Relaxed structures: Ni3GaTe2

A second layer was laid on a sheet of Ni3GaTe2, in different stackings. The atoms and the in-plane lattice relaxed, and the threefold axis kept the layers from sliding.

A sheet of Ni3GaTe2, relaxed in r2SCAN+D3(BJ) (our DFT code):
6
Lattice="3.9342 0 0 -1.9671 3.4071 0 0 0 18.13" pbc="T T F"
Te 0 2.271 6.567
Ni 0 0 7.758
Ga 1.967 1.136 9.065
Ni 0 2.271 9.065
Ni 0 0 10.372
Te 0 2.271 11.563

A sheet of Ni3GaTe2, relaxed in rVV10 (our DFT code):
6
Lattice="4.0162 0 0 -2.0081 3.4781 0 0 0 18.13" pbc="T T F"
Te 0 2.319 6.514
Ni 0 0 7.731
Ga 2.008 1.159 9.065
Ni 0 2.319 9.065
Ni 0 0 10.399
Te 0 2.319 11.616

A sheet of Ni3GaTe2, relaxed in r2SCAN+rVV10 (our DFT code):
6
Lattice="3.9339 0 0 -1.9669 3.4069 0 0 0 18.13" pbc="T T F"
Te 0 2.271 6.57
Ni 0 0 7.764
Ga 1.967 1.136 9.065
Ni 0 2.271 9.065
Ni 0 0 10.366
Te 0 2.271 11.56

A sheet of Ni3GaTe2, relaxed in LDA (CP2K):
6
Lattice="3.896 0 0 -1.948 3.374 0 0 0 18.13" pbc="T T F"
Te 0 2.249 6.567
Ni 0 0 7.803
Ga 1.948 1.125 9.065
Ni 0 2.249 9.065
Ni 0 0 10.327
Te 0 2.249 11.563

A sheet of Ni3GaTe2, two layers, parallel, Te over Te, relaxed in r2SCAN+D3(BJ) (our DFT code):
12
Lattice="3.9319 0 0 -1.9659 3.4051 0 0 0 26.6134" pbc="T T F"
Te 0 0 6.46
Ni 1.966 1.135 7.654
Ni 0 0 8.956
Ga 0 2.27 8.962
Ni 1.966 1.135 10.272
Te 0 0 11.455
Te 0 0 15.159
Ni 1.966 1.135 16.342
Ni 0 0 17.658
Ga 0 2.27 17.651
Ni 1.966 1.135 18.96
Te 0 0 20.154

A sheet of Ni3GaTe2, two layers, parallel, Te over Te, relaxed in rVV10 (our DFT code):
12
Lattice="4.0134 0 0 -2.0067 3.4757 0 0 0 26.6134" pbc="T T F"
Te 0 0 6.369
Ni 2.007 1.159 7.593
Ni 0 0 8.919
Ga 0 2.317 8.932
Ni 2.007 1.159 10.264
Te 0 0 11.483
Te 0 0 15.131
Ni 2.007 1.159 16.35
Ni 0 0 17.694
Ga 0 2.317 17.681
Ni 2.007 1.159 19.021
Te 0 0 20.244

A sheet of Ni3GaTe2, two layers, parallel, Te over Te, relaxed in r2SCAN+rVV10 (our DFT code):
12
Lattice="3.9331 0 0 -1.9666 3.4062 0 0 0 26.6134" pbc="T T F"
Te 0 0 6.436
Ni 1.967 1.135 7.632
Ni 0 0 8.93
Ga 0 2.271 8.934
Ni 1.967 1.135 10.238
Te 0 0 11.429
Te 0 0 15.185
Ni 1.967 1.135 16.375
Ni 0 0 17.683
Ga 0 2.271 17.68
Ni 1.967 1.135 18.981
Te 0 0 20.178

A sheet of Ni3GaTe2, two layers, parallel, Te over Te, relaxed in LDA (CP2K):
12
Lattice="3.8923 0 0 -1.9461 3.3708 0 0 0 26.6134" pbc="T T F"
Te 0 0 6.49
Ni 1.946 1.124 7.735
Ni 0 0 8.99
Ga 0 2.247 8.997
Ni 1.946 1.124 10.262
Te 0 0 11.502
Te 0 0 15.111
Ni 1.946 1.124 16.351
Ni 0 0 17.624
Ga 0 2.247 17.616
Ni 1.946 1.124 18.878
Te 0 0 20.124

A sheet of Ni3GaTe2, two layers, turned 180°, Te over Ga, relaxed in r2SCAN+D3(BJ) (our DFT code):
12
Lattice="3.9314 0 0 -1.9657 3.4047 0 0 0 25.9134" pbc="T T F"
Te 0 0 6.428
Ni 1.966 1.135 7.627
Ni 0 0 8.925
Ga 0 2.27 8.929
Ni 1.966 1.135 10.245
Te 0 0 11.425
Te 0 2.27 14.489
Ni 1.966 1.135 15.668
Ga 0 0 16.984
Ni 0 2.27 16.988
Ni 1.966 1.135 18.286
Te 0 2.27 19.486

A sheet of Ni3GaTe2, two layers, turned 180°, Te over Ga, relaxed in rVV10 (our DFT code):
12
Lattice="4.0154 0 0 -2.0077 3.4774 0 0 0 25.9134" pbc="T T F"
Te 0 0 6.314
Ni 2.008 1.159 7.541
Ni 0 0 8.865
Ga 0 2.318 8.873
Ni 2.008 1.159 10.211
Te 0 0 11.427
Te 0 2.318 14.486
Ni 2.008 1.159 15.702
Ga 0 0 17.04
Ni 0 2.318 17.048
Ni 2.008 1.159 18.372
Te 0 2.318 19.599

A sheet of Ni3GaTe2, two layers, turned 180°, Te over Ga, relaxed in r2SCAN+rVV10 (our DFT code):
12
Lattice="3.9329 0 0 -1.9665 3.406 0 0 0 25.9134" pbc="T T F"
Te 0 0 6.404
Ni 1.966 1.135 7.606
Ni 0 0 8.9
Ga 0 2.271 8.901
Ni 1.966 1.135 10.213
Te 0 0 11.4
Te 0 2.271 14.514
Ni 1.966 1.135 15.7
Ga 0 0 17.012
Ni 0 2.271 17.014
Ni 1.966 1.135 18.308
Te 0 2.271 19.51

A sheet of Ni3GaTe2, two layers, turned 180°, Te over Ga, relaxed in LDA (CP2K):
12
Lattice="3.8936 0 0 -1.9468 3.372 0 0 0 25.9134" pbc="T T F"
Te 0 0 6.476
Ni 1.947 1.124 7.726
Ni 0 0 8.977
Ga 0 2.248 8.977
Ni 1.947 1.124 10.254
Te 0 0 11.489
Te 0 2.248 14.425
Ni 1.947 1.124 15.659
Ga 0 0 16.936
Ni 0 2.248 16.936
Ni 1.947 1.124 18.188
Te 0 2.248 19.437

A sheet of Ni3GaTe2, two layers, turned 180°, Te over Ni, relaxed in r2SCAN+D3(BJ) (our DFT code):
12
Lattice="3.9303 0 0 -1.9651 3.4037 0 0 0 25.9134" pbc="T T F"
Te 0 0 6.304
Ni 1.965 1.135 7.498
Ni 0 0 8.801
Ga 0 2.269 8.812
Ni 1.965 1.135 10.11
Te 0 0 11.303
Te 1.965 1.135 14.61
Ni 0 0 15.803
Ni 1.965 1.135 17.113
Ga 0 2.269 17.102
Ni 0 0 18.416
Te 1.965 1.135 19.61

A sheet of Ni3GaTe2, two layers, turned 180°, Te over Ni, relaxed in rVV10 (our DFT code):
12
Lattice="4.0142 0 0 -2.0071 3.4764 0 0 0 25.9134" pbc="T T F"
Te 0 0 6.203
Ni 2.007 1.159 7.422
Ni 0 0 8.752
Ga 0 2.318 8.768
Ni 2.007 1.159 10.087
Te 0 0 11.315
Te 2.007 1.159 14.598
Ni 0 0 15.827
Ga 0 2.318 17.146
Ni 2.007 1.159 17.161
Ni 0 0 18.492
Te 2.007 1.159 19.711

A sheet of Ni3GaTe2, two layers, turned 180°, Te over Ni, relaxed in r2SCAN+rVV10 (our DFT code):
12
Lattice="3.9319 0 0 -1.966 3.4051 0 0 0 25.9134" pbc="T T F"
Te 0 0 6.284
Ni 1.966 1.135 7.481
Ni 0 0 8.78
Ga 0 2.27 8.788
Ni 1.966 1.135 10.083
Te 0 0 11.283
Te 1.966 1.135 14.631
Ni 0 0 15.83
Ni 1.966 1.135 17.134
Ga 0 2.27 17.126
Ni 0 0 18.432
Te 1.966 1.135 19.629

A sheet of Ni3GaTe2, two layers, turned 180°, Te over Ni, relaxed in LDA (CP2K):
12
Lattice="3.8922 0 0 -1.9461 3.3708 0 0 0 25.9134" pbc="T T F"
Te 0 0 6.341
Ni 1.946 1.124 7.581
Ni 0 0 8.84
Ga 0 2.247 8.848
Ni 1.946 1.124 10.104
Te 0 0 11.353
Te 1.946 1.124 14.56
Ni 0 0 15.81
Ni 1.946 1.124 17.073
Ga 0 2.247 17.066
Ni 0 0 18.333
Te 1.946 1.124 19.573

A sheet of Ni3GaTe2, two layers, turned 180°, Te over Te, relaxed in r2SCAN+D3(BJ) (our DFT code):
12
Lattice="3.9318 0 0 -1.9659 3.405 0 0 0 26.6134" pbc="T T F"
Te 0 0 6.463
Ni 1.966 1.135 7.656
Ni 0 0 8.958
Ga 0 2.27 8.967
Ni 1.966 1.135 10.274
Te 0 0 11.457
Te 0 0 15.156
Ni 0 2.27 16.339
Ga 1.966 1.135 17.647
Ni 0 0 17.655
Ni 0 2.27 18.957
Te 0 0 20.151

A sheet of Ni3GaTe2, two layers, turned 180°, Te over Te, relaxed in rVV10 (our DFT code):
12
Lattice="4.0134 0 0 -2.0067 3.4757 0 0 0 26.6134" pbc="T T F"
Te 0 0 6.369
Ni 2.007 1.159 7.592
Ni 0 0 8.918
Ga 0 2.317 8.933
Ni 2.007 1.159 10.263
Te 0 0 11.481
Te 0 0 15.132
Ni 0 2.317 16.35
Ni 0 0 17.695
Ga 2.007 1.159 17.68
Ni 0 2.317 19.022
Te 0 0 20.245

A sheet of Ni3GaTe2, two layers, turned 180°, Te over Te, relaxed in r2SCAN+rVV10 (our DFT code):
12
Lattice="3.9331 0 0 -1.9665 3.4061 0 0 0 26.6134" pbc="T T F"
Te 0 0 6.438
Ni 1.967 1.135 7.635
Ni 0 0 8.933
Ga 0 2.271 8.938
Ni 1.967 1.135 10.241
Te 0 0 11.432
Te 0 0 15.182
Ni 0 2.271 16.372
Ni 0 0 17.681
Ga 1.967 1.135 17.676
Ni 0 2.271 18.978
Te 0 0 20.175

A sheet of Ni3GaTe2, two layers, turned 180°, Te over Te, relaxed in LDA (CP2K):
12
Lattice="3.8921 0 0 -1.9461 3.3707 0 0 0 26.6134" pbc="T T F"
Te 0 0 6.491
Ni 1.946 1.124 7.736
Ni 0 0 8.991
Ga 0 2.247 9
Ni 1.946 1.124 10.263
Te 0 0 11.503
Te 0 0 15.11
Ni 0 2.247 16.35
Ni 0 0 17.623
Ga 1.946 1.124 17.613
Ni 0 2.247 18.877
Te 0 0 20.122
